Magnetic moments of BaCr3Mn4O12 (R-3)

The starting structure is that of SrMn7O12 (R-3), with the Mn on one of its sites replaced by Cr, and Sr replaced by Ba.

VASP relaxed the atoms and the lattice in PBE+U, with PBE PAW potentials (O, Cr_pv, Mn_pv, Ba_sv_GW), a 520 eV cutoff, Gaussian smearing of 0.05 eV, U = 3.7 eV on Cr d, U = 3.9 eV on Mn d and 4×4×4 k-points along the computed cell's own vectors. r2SCAN was run once at that geometry, with no U, from the same starting spins. Its potential for Cr has the 3p shell in the core. The spins are collinear and spin–orbit coupling is left out, so no moment has an orbital part. An atom's moment is the part within a sphere round it, so the atoms' moments needn't add up to the cell's. In a test, such moments on V to Ni lay typically 0.2 to 0.4 μB from measured ordered moments. In a test, a search of spin orders like the one below ended with antiparallel spins for three in four known antiferromagnets, and with parallel ones for seven in eight ferromagnets.

Computing times, on virtual CPUs of a shared server
Method | k-points | Work | Runs | Total CPU time
PBE+U (VASP) | 4×4×4 | 1 cell of 20 atoms, relaxed | 6 | 2.8 h
r2SCAN (VASP) | 4×4×4 | 1 cell of 20 atoms, fixed geometry | 1 | 39 min
A total includes any relaxation, mostly from another method's geometry, and further runs for band edges, spin states, other properties or references, whose cells and meshes can differ.

A machine-learned potential finds that the relaxed structure, once disturbed, distorts and gains about 8 meV per atom or more. In a metal, r2SCAN tends to overstate moments. The PBE+U formation energy is against the pure elements, each relaxed by the same method but with no U on Cr or Mn. It includes the fitted corrections of Wang et al. (2021) that the Materials Project uses: −0.687 eV for each O, −1.999 eV for each Cr and −1.668 eV for each Mn. In a test on known compounds, such values lay typically 0.05 eV per atom from measured enthalpies, and over 0.18 in one case of ten. It doesn't show whether the crystal is stable against other compounds.

The crystal is trigonal, R-3 (No. 148, hexagonal axes), with a = 10.635 Å, c = 6.654 Å. These and the sites are of the conventional cell, and the computed one has 20 atoms.

Element | Site | Position | Spin moment in PBE+U (μB) | Spin moment in r2SCAN (μB)
O | 18f | 0.0510, 0.2912, 0.0766 | −0.11 | −0.06
O | 18f | 0.1546, 0.1430, 0.3264 | −0.06 | −0.01
Cr | 9e | 0, 1/2, 0 | 3.06 | 3.05
Mn | 9d | 0, 1/2, 1/2 | 3.92 | 3.76
Mn | 3b | 0, 0, 1/2 | 3.44 | 3.28
Ba | 3a | 0, 0, 0 | 0.00 | 0.00

Net spin moment of the 20-atom cell: PBE+U gives 24.00 μB, r2SCAN gives 24.00 μB
Formation energy: PBE+U gives −2.093 eV/atom
Volume: PBE+U gives 10.86 Å³ per atom

In PBE+U the state given has parallel spins, and no gap or one of under 0.1 eV. Its spins started with sizes of 4 μB on Cr and 5 μB on Mn. The crystal was first relaxed from a start with parallel spins, and two other patterns of signs were then tried at that geometry. The first state is the one given. The nearest other had antiparallel spins that don't cancel, with a net moment of 6.00 μB for this cell, and lay 49 meV per atom of Cr or Mn above it. An order that wasn't tried may lie lower. The relaxation kept the symmetry of the atoms and their starting spins. Any distortions of under 0.02 Å were then averaged out.